Relaxed structures from a DFT study of interstitial Cl in BeO (P63mc)

They can include metastable forms and reference structures, such as a clean host or a free molecule. Learned potentials proposed many of the starting structures, and made any amorphous part.

A periodic cell (Be52ClO52, charge -1), relaxed in DD-RSH-CAM:
105
Lattice="6.7271 6.991 0 -2.6908 9.3213 0 4.0363 2.3303 8.741" pbc="T T T"
Be 0.035 1.583 0.005
Be 0.015 6.244 0.013
Be -1.329 8.579 0.018
Be 5.385 10.877 0
Be 2.321 11.036 0.205
O 0.85 11.244 0.935
O 1.39 3.843 1.611
O 1.319 8.63 1.617
Cl 4.132 4.067 1.671
O 0.061 6.24 1.659
O 2.691 6.337 1.658
O 5.426 6.337 1.673
O -1.372 8.534 1.677
O 4.048 8.581 1.65
O 6.718 8.565 1.669
O 2.914 10.902 1.73
O 5.475 10.894 1.665
O 4.141 13.219 1.668
Be 2.578 2.796 2.063
Be 1.174 10.202 2.117
Be 1.401 5.448 2.185
Be 0.01 7.823 2.192
Be 2.653 7.897 2.179
Be 5.385 7.863 2.189
Be 4.132 10.101 2.201
Be 6.779 10.103 2.193
Be 5.481 12.441 2.186
Be 4.051 14.758 2.206
Be 4.054 5.848 2.327
Be 3.012 12.308 2.329
Be 1.132 0.66 2.427
O -0.28 10.697 2.579
O 1.376 5.466 3.819
O 0.003 7.808 3.836
O 2.677 7.808 3.839
O 5.317 7.822 3.844
O 6.778 10.106 3.841
O 5.427 12.442 3.836
O 2.742 3.217 3.95
O 4.046 5.549 3.894
O 1.457 10.102 3.944
O 4.095 10.113 3.862
O 2.753 12.427 3.896
O 4.006 14.717 3.851
O 7.773 7.618 4.063
Be 0.006 10.893 4.141
Be 6.774 13.236 4.344
Be 1.398 3.907 4.394
Be 4.052 3.925 4.412
Be 2.682 6.269 4.405
Be 5.389 6.281 4.385
Be 1.36 8.598 4.393
Be 4.012 8.582 4.385
Be 2.732 10.866 4.415
Be 5.433 10.871 4.354
Be 4.066 13.201 4.39
Be 5.344 15.488 4.437
Be 6.643 8.567 4.451
O 4.08 3.928 6.046
O 2.705 6.251 6.034
O 5.375 6.279 5.99
O 1.364 8.559 6.046
O 4.029 8.575 6.042
O 9.434 8.574 6.033
O 5.404 10.864 5.97
O 8.081 10.904 6.04
O 4.061 13.222 6.004
O 6.779 13.222 5.965
O 6.69 8.599 6.072
O 2.721 10.903 6.064
O 5.415 15.524 6.056
Be 5.457 12.408 6.442
Be 4.014 14.807 6.45
Be 2.709 3.122 6.535
Be 8.093 7.843 6.475
Be 1.339 10.131 6.541
Be 6.777 14.739 6.534
Be 4.047 5.474 6.561
Be 2.699 7.793 6.578
Be 5.374 7.813 6.577
Be 4.052 10.125 6.564
Be 6.744 10.139 6.568
Be 2.711 12.447 6.559
Be 8.098 12.447 6.607
O 6.68 5.554 8.005
O 5.456 12.332 7.977
O 8.084 7.848 8.142
O 4.069 5.465 8.2
O 2.711 7.791 8.223
O 5.39 7.812 8.224
O 4.046 10.114 8.216
O 6.752 10.127 8.21
O 9.462 10.124 8.205
O 8.162 12.426 8.194
O 2.735 12.464 8.216
O 6.735 14.79 8.162
O 8.084 17.112 8.229
Be 5.369 15.595 8.347
Be 4.152 13.248 8.426
Be 5.389 6.245 8.7
Be 6.744 8.607 8.722
Be 9.442 8.601 8.72
Be 5.401 10.905 8.691
Be 8.104 10.943 8.722
Be 8.095 15.544 8.736

A periodic cell (Be52ClO52, net moment 1 μB), relaxed in HSE06:
105
Lattice="6.7271 6.991 0 -2.6908 9.3213 0 4.0363 2.3303 8.741" pbc="T T T"
Be 0.025 6.263 0.002
Be -1.321 8.595 0.012
Be 5.42 10.905 0.01
O 0.615 10.748 1.121
Cl 4.036 3.87 1.639
O 1.404 8.517 1.643
O 4.054 8.551 1.645
O 6.65 8.571 1.636
O 1.288 3.998 1.651
O 0.019 6.286 1.651
O 2.718 6.271 1.658
O 5.418 6.271 1.657
O -1.348 8.589 1.673
O 2.894 10.852 1.654
O 5.438 10.906 1.661
O 4.11 13.223 1.655
Be 1.512 10.067 2.13
Be 1.344 5.528 2.188
Be 0.019 7.84 2.188
Be 2.705 7.807 2.191
Be 5.372 7.818 2.187
Be 4.144 10.075 2.195
Be 6.736 10.114 2.192
Be 5.459 12.458 2.184
Be 4.061 14.771 2.201
Be 4.069 5.729 2.292
Be 2.989 12.284 2.293
Be 1.123 0.737 2.351
O 2.175 1.78 2.51
Be 2.364 3.227 2.487
O 1.359 5.506 3.834
O 0.002 7.815 3.837
O 2.7 7.804 3.844
O 5.356 7.809 3.843
O 1.393 10.118 3.801
O 4.072 10.111 3.842
O 5.415 12.451 3.83
O 4.025 14.736 3.85
O 4.066 5.531 3.875
O 6.763 10.122 3.85
O 2.735 12.429 3.869
O 2.703 3.338 4.03
O 7.884 7.651 4.031
Be -0.057 10.902 4.1
Be 6.757 13.257 4.344
Be 4.08 3.97 4.439
Be 2.694 6.271 4.403
Be 5.408 6.273 4.389
Be 1.355 8.593 4.36
Be 4.035 8.575 4.387
Be 6.68 8.57 4.439
Be 2.704 10.873 4.387
Be 5.409 10.884 4.359
Be 4.064 13.207 4.383
Be 5.361 15.494 4.434
Be 1.326 3.981 4.47
O 2.713 6.252 6.037
O 5.393 6.267 6.012
O 1.373 8.582 6.009
O 4.046 8.576 6.035
O 9.438 8.579 5.999
O 2.706 10.892 6.02
O 5.395 10.876 5.98
O 4.063 13.214 6.006
O 6.779 13.237 5.966
O 4.083 3.938 6.055
O 6.71 8.595 6.061
O 8.063 10.925 6.077
O 5.408 15.525 6.078
Be 2.711 3.123 6.528
Be 8.102 7.838 6.478
Be 1.342 10.14 6.535
Be 2.705 12.439 6.545
Be 5.453 12.425 6.455
Be 4.017 14.775 6.494
Be 6.792 14.759 6.509
Be 4.06 5.48 6.574
Be 2.711 7.807 6.563
Be 5.389 7.809 6.577
Be 4.051 10.13 6.557
Be 6.73 10.135 6.58
Be 8.101 12.466 6.574
O 5.529 12.383 8.016
O 6.704 5.473 8.095
O 8.099 7.814 8.148
O 4.064 5.471 8.214
O 2.724 7.8 8.213
O 5.402 7.802 8.22
O 4.058 10.14 8.21
O 6.76 10.112 8.214
O 9.444 10.119 8.191
O 2.706 12.45 8.178
O 8.134 12.455 8.207
O 6.783 14.759 8.152
O 8.093 17.111 8.215
Be 5.396 15.549 8.323
Be 4.122 13.193 8.489
Be 4.056 3.907 8.734
Be 5.395 6.247 8.733
Be 6.754 8.577 8.726
Be 9.446 8.578 8.714
Be 5.42 10.906 8.718
Be 8.106 10.896 8.728
Be 6.774 13.202 8.715
Be 8.11 15.561 8.727

A periodic cell (Be52ClO52, charge +2, net moment 1 μB), relaxed in r2SCAN:
105
Lattice="6.7271 6.991 0 -2.6908 9.3213 0 4.0363 2.3303 8.741" pbc="T T T"
Be -0.017 6.225 0
Be -1.357 8.532 0.004
Cl 4.032 4.391 0.998
O 1.306 8.57 1.649
O 4.043 8.555 1.647
O 6.742 8.586 1.648
O -0.075 10.8 1.646
O 2.731 10.797 1.638
O 5.387 10.879 1.645
O 1.381 3.884 1.658
O -0.004 6.215 1.652
O 5.41 6.34 1.665
O 2.65 6.35 1.655
O -1.383 8.506 1.661
O 3.995 13.177 1.669
O 1.335 12.63 2.096
Be 1.341 5.458 2.198
Be -0.018 7.765 2.184
Be 2.642 7.885 2.189
Be 5.422 7.879 2.188
Be -1.393 10.04 2.186
Be 1.321 10.088 2.181
Be 4.069 10.069 2.188
Be 6.719 10.132 2.184
Be 5.401 12.423 2.181
Be 4.018 14.748 2.207
Be 2.467 2.913 2.341
Be 2.89 12.22 2.344
Be 4.023 5.985 2.355
O 1.348 5.442 3.831
O 4.025 5.465 3.819
O 2.69 7.786 3.829
O 5.374 7.784 3.827
O 1.338 10.11 3.829
O 4.035 10.094 3.84
O 6.716 10.112 3.829
O 5.383 12.426 3.823
O 2.623 3.079 3.923
O 8.054 7.749 3.86
O -0.012 7.773 3.85
O 2.737 12.39 3.924
O 4.026 14.755 3.863
Be 6.722 13.19 4.344
Be 5.374 15.525 4.344
Be 1.307 3.899 4.406
Be 4.029 3.872 4.382
Be 2.653 6.236 4.398
Be 5.385 6.241 4.378
Be 1.349 8.559 4.35
Be 4.033 8.557 4.384
Be 6.707 8.569 4.355
Be 2.693 10.838 4.42
Be -0.002 10.851 4.395
Be 5.37 10.876 4.372
Be 4.059 13.187 4.389
O 4.033 3.903 6.013
O 2.676 6.223 6.023
O 5.348 6.23 5.996
O 4.034 8.549 6.026
O 1.365 8.553 5.991
O 6.703 8.573 5.993
O 9.433 8.554 6.017
O 2.68 10.857 6.047
O 5.364 10.882 6.018
O 8.058 10.88 6.033
O 4.028 13.181 6.009
O 6.728 13.176 5.984
O 5.371 15.536 6.115
Be 8.06 7.892 6.434
Be 6.854 14.679 6.439
Be 2.691 3.137 6.542
Be 5.367 7.786 6.548
Be 6.703 10.132 6.547
Be 5.375 12.417 6.549
Be 3.894 14.684 6.456
Be 4.008 5.449 6.558
Be 2.705 7.776 6.557
Be 1.347 10.091 6.562
Be 4.032 10.097 6.568
Be 2.671 12.407 6.552
Be 8.073 12.417 6.557
Be 5.376 15.437 7.768
O 6.678 5.388 8.092
O 8.062 7.897 8.085
O 6.764 14.706 8.081
O 4.042 5.462 8.205
O 2.683 7.777 8.207
O 5.385 7.78 8.208
O 4.024 10.103 8.215
O 6.708 10.145 8.195
O 9.427 10.138 8.192
O 2.669 12.412 8.199
O 5.367 12.438 8.201
O 8.074 12.435 8.196
O 8.044 17.082 8.217
Be 4.045 3.914 8.73
Be 5.381 6.225 8.726
Be 6.658 8.641 8.702
Be 9.47 8.635 8.703
Be 5.354 10.896 8.736
Be 8.072 10.899 8.728
Be 4.007 13.167 8.723
Be 6.729 13.172 8.721
Be 9.415 13.214 8.734
Be 8.064 15.527 8.733
